Hexagonal GaAlCO from first principles

This crystal was modelled from InAlCO (P63mc; itself made from ScAlCO by substitution) by replacing In by Ga.

How was it computed?
VASP relaxed the cell in PBEsol, with PBE PAW potentials (C, O, Al, Ga_d), a 520 eV cutoff, Gaussian smearing of 0.02 eV. That geometry also served for G0W0@PBE (VASP). A copy was also relaxed with the machine-learned potential MACE-MPA-0.

Computing times, on virtual CPUs of a shared server
Method | k-points | Work | Runs | Total CPU time
PBEsol (VASP) | 9×9×3 | 5 cells of 8 atoms, relaxed, some with phonons, elastic constants and permittivity | 126 | 2.3 h
HSE06 (VASP) | 5×5×1 | 5 cells of 8 atoms, fixed geometry | 5 | 34 min
G0W0@PBE (VASP) | 4×4×1 | 2 cells of 8 atoms, fixed geometry | 2 | 67 min
MACE-MPA-0 | n/a | 5 cells of 8 atoms, relaxed, some with phonons and elastic constants | 141 | 1.1 min
This crystal was computed as one of a series. A total includes any relaxation, mostly from another method's geometry, and further runs for band edges, spin states, other properties or references, whose cells and meshes can differ.

The G0W0@PBE gap is rough, as its k-mesh is coarse. The formation energy's elemental references include diamond-cubic C.

What does the calculation predict?
Property | Method and value
Band gap (eV) | PBEsol gives 0.71, G0W0@PBE gives 1.73
Formation energy (eV/atom) | PBEsol gives −0.782, MACE-MPA-0 gives −0.730
Volume per atom (Å³) | PBEsol gives 10.56, MACE-MPA-0 gives 11.30
Bulk modulus (GPa) | PBEsol gives 183

In PBEsol the gap is direct; the valence edge is mainly C p; the conduction edge is mainly Ga s, O s and Ga p.

What is known of its stability?
At 0 K, PBEsol finds no imaginary vibration at the zone centre, though MACE-MPA-0 finds a vibration that is very soft or unstable.

Where are the atoms?
The crystal is hexagonal (P63mc). Its primitive cell in JSON:
{"lattice_angstrom": [[3.1202, 0.0, 0.0], [-1.5601, 2.7021, 0.0], [0.0, 0.0, 10.021]], "species": ["C", "C", "O", "O", "Al", "Al", "Ga", "Ga"], "fractional": [[0.3333, 0.6667, 0.9335], [0.6667, 0.3333, 0.4335], [0.0, 0.0, 0.6984], [0.0, 0.0, 0.1984], [0.0, 0.0, 0.5192], [0.0, 0.0, 0.0192], [0.6667, 0.3333, 0.8122], [0.3333, 0.6667, 0.3122]]}